Magnetic moments of YFe2ZnP3 (Cmcm)

The starting structure is that of SmZn3P3 (P63/mmc), with the Zn on one of its sites replaced by Fe, and Sm replaced by Y.

Method
VASP relaxed the atoms and the lattice in PBE, with PBE PAW potentials (P, Fe_pv, Zn, Y_sv), a 520 eV cutoff, Gaussian smearing of 0.1 eV and 7×4×2 k-points along the computed cell's own vectors. The spins are collinear and spin–orbit coupling is left out, so no moment has an orbital part. An atom's moment is the part within a sphere round it, so the atoms' moments needn't add up to the cell's. In a test, such moments on V to Ni lay typically 0.2 to 0.4 μB from measured ordered moments. In a test, a search of spin orders like the one below ended with antiparallel spins for three in four known antiferromagnets, and with parallel ones for seven in eight ferromagnets.

Computing times, on virtual CPUs of a shared Intel Xeon server
Method | k-points | Work | Runs | Total CPU time
PBE (VASP) | 7×4×2 | 1 cell of 28 atoms, relaxed | 11 | 13 h
A total includes any relaxation, mostly from another method's geometry, and further runs for band edges, spin states, other properties or references, whose cells and meshes can differ.

A machine-learned potential finds that the relaxed structure, once disturbed, distorts and gains about 18 meV per atom or more. The relaxed crystal lies within 0.1 Å of the higher symmetry P63/mmc. In a test of crystals so near a higher symmetry, about one in twenty had stopped over 1 meV per atom short of its minimum. The PBE formation energy is against the pure elements, each relaxed by the same method, and has no fitted corrections. In a test on known compounds, such values lay typically 0.05 eV per atom from measured enthalpies, and over 0.18 in one case of ten. It doesn't show whether the crystal is stable against other compounds.

Structure
The crystal is orthorhombic (Cmcm). Its 28-atom cell in POSCAR format:
YFe2ZnP3
1.0
3.9142 0 0
0 6.7355 0
0 0 18.4929
P Fe Zn Y
12 8 4 4
Direct
0.5 0.1635 0.75
0 0.3365 0.25
0 0.336 0.5948
0.5 0.164 0.0948
0.5 0.164 0.4052
0 0.336 0.9052
0 0.6635 0.75
0.5 0.8365 0.25
0.5 0.836 0.5948
0 0.664 0.0948
0 0.664 0.4052
0.5 0.836 0.9052
0.5 0.1669 0.625
0 0.3331 0.125
0 0.3331 0.375
0.5 0.1669 0.875
0 0.6669 0.625
0.5 0.8331 0.125
0.5 0.8331 0.375
0 0.6669 0.875
0.5 0.1704 0.25
0 0.3296 0.75
0 0.6704 0.25
0.5 0.8296 0.75
0 0 0.5
0 0 0
0.5 0.5 0.5
0.5 0.5 0

Spin moments in μB, in the same order of atoms:
PBE: 0.00 0.00 −0.01 −0.01 0.01 0.01 0.00 0.00 0.01 0.01 −0.01 −0.01 2.26 2.26 −2.26 −2.26 −2.26 −2.26 2.26 2.26 0.00 0.00 0.00 0.00 −0.04 0.04 0.04 −0.04

Results
Net spin moment of the 28-atom cell: PBE gives 0.00 μB
Formation energy: PBE gives −0.515 eV/atom
Volume: PBE gives 17.41 Å³ per atom

In PBE the state given has antiparallel spins that cancel, and no gap or one of under 0.1 eV. Its spins started with sizes of 3 μB on Fe. The cell was doubled to hold this order. The crystal was first relaxed from a start with parallel spins, and two other patterns of signs were then tried at that geometry. The lower lay 75 meV per atom of Fe below the first state, so it was relaxed in its turn and is the one given. The first had parallel spins, with a net moment of 12.37 μB for this cell. An order that wasn't tried may lie lower. The relaxation kept the symmetry of the atoms and their starting spins. Any distortions of under 0.02 Å were then averaged out. The crystal started in the space group P63/mmc and ended in Cmcm. That change may belong to this one state at 0 K, and need not be seen in a sample.